Crystal record: K2RhO2F (P-3m1)

This crystal was modelled from Li2RhO2F (P-3m1) by replacing Li by K.

How was it computed?
r2SCAN: meta-GGA DFT (VASP), gave the structure
HSE06: hybrid DFT (VASP), at the r2SCAN geometry

Computing times, on virtual CPUs of a shared Intel Xeon server
Method | k-points | One run
r2SCAN (VASP) | 8×8×3 | not given
rSCAN (GPAW) | 8×8×3 | 3.2 min on 2 CPUs
SCAN+rVV10 (VASP) | 8×8×3 | not given
r2SCAN50 (VASP) | 4×4×2 | not given
HSE06 (VASP) | 4×4×2 | not given
HSE06+BSE (VASP) | 9×9×4 | not given
One run is the wall time to compute the 6-atom cell from scratch, at fixed geometry with those k-points, plus any analysis of its bands, orbitals and charges, which differs between methods. The time of a method with +BSE in its name includes its semilocal bands and screening, but not the run whose gap it borrows.

For the thermal conductivity, force constants were fitted to randomly displaced supercells, with k-meshes of their own, for the phonons' Boltzmann equation with three-phonon, four-phonon and isotope scattering. The crystal is perfect, ordered and at its 0 K volume, and conduction and scattering by electrons are left out. With r2SCAN or PBEsol, half of about 90 measured crystals came within a fifth and nine in ten within a factor of 2, not counting the softest and most anharmonic, for which no value is given. Where no program gave Born charges under r2SCAN, PBEsol's were used, which in eleven tests changed a value by up to 4%. A learned potential lacks long-range dipole forces, and is typically 10 to 25% from DFT.

Where are the atoms?
data_K2RhO2F
_symmetry_space_group_name_H-M 'P-3m1'
_symmetry_Int_Tables_number 164
_cell_length_a 3.268
_cell_length_b 3.268
_cell_length_c 9.048
_cell_angle_alpha 90
_cell_angle_beta 90
_cell_angle_gamma 120
loop_
_atom_site_label
_atom_site_fract_x
_atom_site_fract_y
_atom_site_fract_z
K1 0.3333 0.6667 0.3096
O1 0.6667 0.3333 0.1031
F1 0 0 0.5
Rh1 0 0 0

What is known of its stability?
At 0 K, r2SCAN finds no imaginary vibration at the zone centre.

What does the calculation predict?
Band gap (eV): r2SCAN gives 1.69, HSE06 gives 3.23
Formation energy (eV/atom): r2SCAN gives −1.804
Volume per atom (Å³): r2SCAN gives 13.94
Mean lattice thermal conductivity at 300 K (W/(m K)): r2SCAN gives 11.0

In r2SCAN the gap is indirect; the valence edge is mainly Rh d and O p; the conduction edge is mainly Rh d and O p. r2SCAN50 typically makes a semiconductor's gap 2.2 eV too wide. The hybrid r2SCAN50 in the program VASP disagrees on the band gap, giving 7.09 eV. The machine-learned potential PET-OMat-S disagrees on the mean lattice thermal conductivity at 300 K, giving 8.1 W/(m K). Excitons were added by the Bethe-Salpeter equation (HSE06+BSE, in VASP), on r2SCAN bands moved rigidly to the gap of HSE06. In tests, such excitons' binding energies lay 10 to 90% above those of published calculations. The ions are held still. In a polar crystal their screening weakens the real binding, at times severalfold if it is well under 1 eV. HSE06's gap is often 1 to 3 eV too narrow in a wide-gap crystal, and about 1 eV in a thin film, which puts the excitons too low by as much, and an index up to 15% too high. In HSE06+BSE, the lowest direct exciton's binding energy is 1.65 eV and the lowest bright exciton's energy is 2.85 eV. The binding energy counts from the smallest direct gap, and that exciton is dark or weak.